Relaxed structures: Ba2CuO2Se

One point defect at a time was put into Ba2CuO2Se: Cu vacancy; Ba vacancy; Ba interstitial. The perfect cell has 24 atoms. Its lattice was held, and the atoms relaxed.

Ba2CuO2Se (P4/mmm), relaxed in PBE (Quantum ESPRESSO):
{"group": "P4/mmm", "cell": {"a": 4.063, "c": 7.571}, "sites": [["Ba", "2h", 0.5, 0.5, 0.2555], ["Cu", "1b", 0, 0, 0.5], ["O", "2e", 0, 0.5, 0.5], ["Se", "1a", 0, 0, 0]]}

A neutral Cu vacancy in Ba2CuO2Se (P4/mmm), 24-atom cell, relaxed in PBE (Quantum ESPRESSO):
{"group": "I4/mmm", "cell": {"a": 8.125, "c": 15.141}, "sites": [["Ba", "16m", 0.2437, 0.2437, 0.1192], ["Cu", "2b", 0, 0, 0.5], ["Cu", "4c", 0, 0.5, 0], ["O", "8i", 0, 0.2742, 0], ["O", "8j", 0, 0.2503, 0.5], ["Se", "4d", 0, 0.5, 0.25], ["Se", "4e", 0, 0, 0.2573]]}

A neutral Ba vacancy in Ba2CuO2Se (P4/mmm), 24-atom cell, relaxed in PBE (Quantum ESPRESSO):
{"group": "I4mm", "cell": {"a": 8.125, "c": 15.141}, "sites": [["Ba", "2a", 0, 0, 0.1206], ["Ba", "2a", 0, 0, 0.3935], ["Ba", "2a", 0, 0, 0.8732], ["Ba", "4b", 0, 0.5, 0.1207], ["Ba", "4b", 0, 0.5, 0.3757], ["Cu", "8c", 0.2455, 0.2455, 0.5021], ["O", "8d", 0, 0.2469, 0.0005], ["O", "8d", 0, 0.2648, 0.4945], ["Se", "8c", 0.2456, 0.2456, 0.2523]]}

A neutral Ba interstitial in Ba2CuO2Se (P4/mmm), 24-atom cell, relaxed in PBE (Quantum ESPRESSO):
25
Lattice="0 8.1254 0 -8.1254 0 0 4.0627 4.0627 7.5705" pbc="T T T"
Ba -2.382 2.127 1.642
Ba -6.189 6.445 1.642
Ba -2.388 6.451 1.645
Ba -6.177 2.114 1.698
Ba -0.228 4.291 2.757
O -4.248 2.099 3.453
O -4.275 6.369 3.477
O -6.161 8.311 3.453
Cu -4.231 8.293 3.452
O -2.306 8.338 3.477
O -2.449 4.231 3.615
O -0.168 6.512 3.615
Cu -4.33 4.23 3.713
Cu -0.168 8.393 3.713
O 1.908 4.171 4.032
O -0.109 10.28 4.032
Ba -2.234 6.296 5.322
Cu 0.325 3.738 5.385
Ba 1.922 6.366 5.387
Ba -2.303 10.266 5.387
Ba 2.207 9.982 5.475
Se -4.105 8.168 7.291
Se 3.856 4.232 7.446
Se -0.288 4.35 7.435
Se -0.169 8.332 7.446
